Crystal record: La4Ga2N5 (C2/m)

This crystal was derived from La4B2N5 (C2/m) by replacing B by Ga.

PBEsol: plane-wave DFT (VASP), gave the structure
PET-OMat-S: machine-learned potential, relaxed for itself
r2SCAN+D4: meta-GGA DFT (VASP), at the PBEsol geometry

Computing times, on virtual CPUs of a shared server
Method | k-points | One run
PBEsol (VASP) | 9×9×9 | 4.2 min on 16 CPUs
r2SCAN+D4 (VASP) | 9×9×9 | 7.8 min on 16 CPUs
PET-OMat-S | n/a | under 1 s on 1 CPU
One run is the wall time to compute the 11-atom cell from scratch, at fixed geometry with those k-points, plus any analysis of its bands, orbitals and charges, which differs between methods.

A machine-learned potential finds that this structure, once disturbed, distorts and gains at least 25 meV per atom. The density of states is a broadened average over interpolated bands, and can be 20% or more from the value at the Fermi level itself.

Monoclinic, C2/m (No. 12), with a = 13.694 Å, b = 3.619 Å, c = 9.904 Å, β = 129.7°
Ga 4i (0.1000, 0, 0.133)
N 4i (0.1011, 0, 0.320), 4i (0.2312, 0, 0.123), 2d (0, 1/2, 1/2)
La 4i (0.1633, 0, 0.595), 4i (0.4162, 0, 0.155)

Formation energy (eV/atom): PBEsol gives −1.044, PET-OMat-S gives −0.981
Volume per atom (Å³): PBEsol gives 17.16, PET-OMat-S gives 17.96
Bulk modulus (GPa): PET-OMat-S gives 90
Density of states within 0.4 eV of E_F (states/eV per atom): PBEsol gives 0.13, r2SCAN+D4 gives 0.09

It has no band gap in PBEsol.

At 0 K, PET-OMat-S finds it unstable, with imaginary vibration in a supercell of 22 atoms (down to 83i cm⁻¹).